Relaxed structures: UAsTe

In UAsTe, every Te atom was replaced by S or Se. Each began in the structure of UAsTe, and the atoms and the lattice relaxed within its symmetry.

UAsTe (I4/mmm), spin-polarized, relaxed in PBEsol (our DFT code):
{"group": "I4/mmm", "cell": {"a": 4.098, "c": 16.836}, "sites": [["As", "4c", 0, 0.5, 0], ["Te", "4e", 0, 0, 0.3139], ["U", "4e", 0, 0, 0.1186]]}

UAsTe (I4/mmm), spin-polarized, relaxed in LDA (VASP):
{"group": "I4/mmm", "cell": {"a": 4.084, "c": 16.572}, "sites": [["As", "4c", 0, 0.5, 0], ["Te", "4e", 0, 0, 0.3147], ["U", "4e", 0, 0, 0.1184]]}

UAsTe (I4/mmm), spin-polarized, relaxed in r2SCAN (our DFT code):
{"group": "I4/mmm", "cell": {"a": 4.167, "c": 18.025}, "sites": [["As", "4c", 0, 0.5, 0], ["Te", "4e", 0, 0, 0.3126], ["U", "4e", 0, 0, 0.1215]]}

UAsTe (I4/mmm), spin-polarized, relaxed in HSE06 (our DFT code) (doubtful):
{"group": "I4/mmm", "cell": {"a": 4.154, "c": 17.869}, "sites": [["As", "4c", 0, 0.5, 0], ["Te", "4e", 0, 0, 0.3114], ["U", "4e", 0, 0, 0.1216]]}

UAsS (I4/mmm), spin-polarized, relaxed in r2SCAN (our DFT code):
{"group": "I4/mmm", "cell": {"a": 3.923, "c": 16.703}, "sites": [["As", "4c", 0, 0.5, 0], ["S", "4e", 0, 0, 0.3135], ["U", "4e", 0, 0, 0.1401]]}

UAsS (I4/mmm), spin-polarized, relaxed in HSE06 (our DFT code) (doubtful):
{"group": "I4/mmm", "cell": {"a": 3.9, "c": 16.963}, "sites": [["As", "4c", 0, 0.5, 0], ["S", "4e", 0, 0, 0.3133], ["U", "4e", 0, 0, 0.1417]]}

UAsSe (I4/mmm), spin-polarized, relaxed in LDA (VASP):
{"group": "I4/mmm", "cell": {"a": 3.921, "c": 15.86}, "sites": [["As", "4c", 0, 0.5, 0], ["Se", "4e", 0, 0, 0.3168], ["U", "4e", 0, 0, 0.1337]]}

UAsSe (I4/mmm), spin-polarized, relaxed in r2SCAN (our DFT code):
{"group": "I4/mmm", "cell": {"a": 4.018, "c": 17.16}, "sites": [["As", "4c", 0, 0.5, 0], ["Se", "4e", 0, 0, 0.3133], ["U", "4e", 0, 0, 0.1329]]}

UAsSe (I4/mmm), spin-polarized, relaxed in HSE06 (our DFT code):
{"group": "I4/mmm", "cell": {"a": 4.007, "c": 17.177}, "sites": [["As", "4c", 0, 0.5, 0], ["Se", "4e", 0, 0, 0.3129], ["U", "4e", 0, 0, 0.1326]]}
